Relaxed structures: In3NAs2

In In3NAs2, every In atom was replaced by Al or Ga. Each began in the structure of In3NAs2, and the atoms and the lattice relaxed within its symmetry.

In3NAs2 (I-4m2), relaxed in PBE (VASP):
{"group": "I-4m2", "cell": {"a": 4.118, "c": 17.243}, "sites": [["As", "4e", 0, 0, 0.3443], ["In", "2d", 0, 0.5, 0.75], ["In", "4f", 0, 0.5, 0.061], ["N", "2a", 0, 0, 0]]}

In3NAs2 (I-4m2), relaxed in LDA (Quantum ESPRESSO):
{"group": "I-4m2", "cell": {"a": 4.013, "c": 16.718}, "sites": [["As", "4e", 0, 0, 0.3447], ["In", "2d", 0, 0.5, 0.75], ["In", "4f", 0, 0.5, 0.06], ["N", "2a", 0, 0, 0]]}

In3NAs2 (I-4m2), relaxed in PBE+D3(BJ) (SIESTA):
{"group": "I-4m2", "cell": {"a": 4.108, "c": 17.151}, "sites": [["As", "4e", 0, 0, 0.3441], ["In", "2d", 0, 0.5, 0.75], ["In", "4f", 0, 0.5, 0.0612], ["N", "2a", 0, 0, 0]]}

Al3NAs2 (I-4m2), relaxed in PBE (VASP):
{"group": "I-4m2", "cell": {"a": 3.762, "c": 15.409}, "sites": [["Al", "2d", 0, 0.5, 0.75], ["Al", "4f", 0, 0.5, 0.0534], ["As", "4e", 0, 0, 0.3479], ["N", "2a", 0, 0, 0]]}

Al3NAs2 (I-4m2), relaxed in PBE+D3(BJ) (SIESTA):
{"group": "I-4m2", "cell": {"a": 3.752, "c": 15.238}, "sites": [["Al", "2d", 0, 0.5, 0.75], ["Al", "4f", 0, 0.5, 0.053], ["As", "4e", 0, 0, 0.3482], ["N", "2a", 0, 0, 0]]}

Ga3NAs2 (I-4m2), relaxed in PBE (VASP):
{"group": "I-4m2", "cell": {"a": 3.803, "c": 15.904}, "sites": [["As", "4e", 0, 0, 0.3442], ["Ga", "2d", 0, 0.5, 0.75], ["Ga", "4f", 0, 0.5, 0.0609], ["N", "2a", 0, 0, 0]]}

Ga3NAs2 (I-4m2), relaxed in LDA (Quantum ESPRESSO):
{"group": "I-4m2", "cell": {"a": 3.715, "c": 15.494}, "sites": [["As", "4e", 0, 0, 0.3446], ["Ga", "2d", 0, 0.5, 0.75], ["Ga", "4f", 0, 0.5, 0.0601], ["N", "2a", 0, 0, 0]]}

Ga3NAs2 (I-4m2), relaxed in PBE+D3(BJ) (SIESTA):
{"group": "I-4m2", "cell": {"a": 3.791, "c": 15.826}, "sites": [["As", "4e", 0, 0, 0.3444], ["Ga", "2d", 0, 0.5, 0.75], ["Ga", "4f", 0, 0.5, 0.0606], ["N", "2a", 0, 0, 0]]}
